Relaxed structures: Y2AuO2

In Y2AuO2, every Au atom was replaced by Cu or Ag. Each began in the structure of Y2AuO2, and the atoms and the lattice relaxed within its symmetry.

Y2AuO2 (I4/mmm), relaxed in LDA (VASP):
{"group": "I4/mmm", "cell": {"a": 3.797, "c": 11.653}, "sites": [["Au", "2a", 0, 0, 0], ["O", "4d", 0, 0.5, 0.25], ["Y", "4e", 0, 0, 0.3439]]}

Y2AuO2 (I4/mmm), relaxed in MS0 (VASP):
{"group": "I4/mmm", "cell": {"a": 3.86, "c": 11.947}, "sites": [["Au", "2a", 0, 0, 0], ["O", "4d", 0, 0.5, 0.25], ["Y", "4e", 0, 0, 0.3424]]}

Y2AuO2 (I4/mmm), relaxed in r2SCAN+D3(BJ) (our DFT code):
{"group": "I4/mmm", "cell": {"a": 3.851, "c": 11.82}, "sites": [["Au", "2a", 0, 0, 0], ["O", "4d", 0, 0.5, 0.25], ["Y", "4e", 0, 0, 0.3431]]}

Y2AuO2 (I4/mmm), relaxed in HSE06 (our DFT code):
{"group": "I4/mmm", "cell": {"a": 3.867, "c": 11.949}, "sites": [["Au", "2a", 0, 0, 0], ["O", "4d", 0, 0.5, 0.25], ["Y", "4e", 0, 0, 0.3412]]}

Y2CuO2 (I4/mmm), relaxed in PBEsol (our DFT code):
{"group": "I4/mmm", "cell": {"a": 3.836, "c": 11.657}, "sites": [["Cu", "2a", 0, 0, 0], ["O", "4d", 0, 0.5, 0.25], ["Y", "4e", 0, 0, 0.3436]]}

Y2CuO2 (I4/mmm), relaxed in r2SCAN+D3(BJ) (our DFT code):
{"group": "I4/mmm", "cell": {"a": 3.851, "c": 11.722}, "sites": [["Cu", "2a", 0, 0, 0], ["O", "4d", 0, 0.5, 0.25], ["Y", "4e", 0, 0, 0.3436]]}

Y2CuO2 (I4/mmm), relaxed in HSE06 (our DFT code):
{"group": "I4/mmm", "cell": {"a": 3.878, "c": 11.833}, "sites": [["Cu", "2a", 0, 0, 0], ["O", "4d", 0, 0.5, 0.25], ["Y", "4e", 0, 0, 0.3413]]}

Y2CuO2 (I4/mmm), relaxed in LDA (SIESTA):
{"group": "I4/mmm", "cell": {"a": 3.791, "c": 11.487}, "sites": [["Cu", "2a", 0, 0, 0], ["O", "4d", 0, 0.5, 0.25], ["Y", "4e", 0, 0, 0.3455]]}

Y2AgO2 (I4/mmm), relaxed in PBEsol (our DFT code):
{"group": "I4/mmm", "cell": {"a": 3.873, "c": 11.804}, "sites": [["Ag", "2a", 0, 0, 0], ["O", "4d", 0, 0.5, 0.25], ["Y", "4e", 0, 0, 0.341]]}

Y2AgO2 (I4/mmm), relaxed in LDA (VASP):
{"group": "I4/mmm", "cell": {"a": 3.834, "c": 11.663}, "sites": [["Ag", "2a", 0, 0, 0], ["O", "4d", 0, 0.5, 0.25], ["Y", "4e", 0, 0, 0.342]]}

Y2AgO2 (I4/mmm), relaxed in MS0 (VASP):
{"group": "I4/mmm", "cell": {"a": 3.902, "c": 11.993}, "sites": [["Ag", "2a", 0, 0, 0], ["O", "4d", 0, 0.5, 0.25], ["Y", "4e", 0, 0, 0.3403]]}

Y2AgO2 (I4/mmm), relaxed in r2SCAN+D3(BJ) (our DFT code):
{"group": "I4/mmm", "cell": {"a": 3.891, "c": 11.848}, "sites": [["Ag", "2a", 0, 0, 0], ["O", "4d", 0, 0.5, 0.25], ["Y", "4e", 0, 0, 0.3411]]}

Y2AgO2 (I4/mmm), relaxed in HSE06 (our DFT code):
{"group": "I4/mmm", "cell": {"a": 3.909, "c": 11.999}, "sites": [["Ag", "2a", 0, 0, 0], ["O", "4d", 0, 0.5, 0.25], ["Y", "4e", 0, 0, 0.3391]]}

Y2CuO2 (I4/mmm), held on the lattice of Y2AuO2, relaxed in r2SCAN (our DFT code):
{"group": "I4/mmm", "cell": {"a": 3.867, "c": 11.892}, "sites": [["Cu", "2a", 0, 0, 0], ["O", "4d", 0, 0.5, 0.25], ["Y", "4e", 0, 0, 0.3426]]}

Y2CuO2 (I4/mmm), held on the lattice of Y2AuO2, relaxed in PBEsol (our DFT code):
{"group": "I4/mmm", "cell": {"a": 3.834, "c": 11.777}, "sites": [["Cu", "2a", 0, 0, 0], ["O", "4d", 0, 0.5, 0.25], ["Y", "4e", 0, 0, 0.3432]]}

Y2CuO2 (I4/mmm), held on the lattice of Y2AuO2, relaxed in r2SCAN+D3(BJ) (our DFT code):
{"group": "I4/mmm", "cell": {"a": 3.851, "c": 11.821}, "sites": [["Cu", "2a", 0, 0, 0], ["O", "4d", 0, 0.5, 0.25], ["Y", "4e", 0, 0, 0.3433]]}

Y2CuO2 (I4/mmm), held on the lattice of Y2AuO2, relaxed in HSE06 (our DFT code):
{"group": "I4/mmm", "cell": {"a": 3.867, "c": 11.949}, "sites": [["Cu", "2a", 0, 0, 0], ["O", "4d", 0, 0.5, 0.25], ["Y", "4e", 0, 0, 0.3413]]}

Y2CuO2 (I4/mmm), held on the lattice of Y2AuO2, relaxed in LDA (SIESTA):
{"group": "I4/mmm", "cell": {"a": 3.78, "c": 11.624}, "sites": [["Cu", "2a", 0, 0, 0], ["O", "4d", 0, 0.5, 0.25], ["Y", "4e", 0, 0, 0.3453]]}
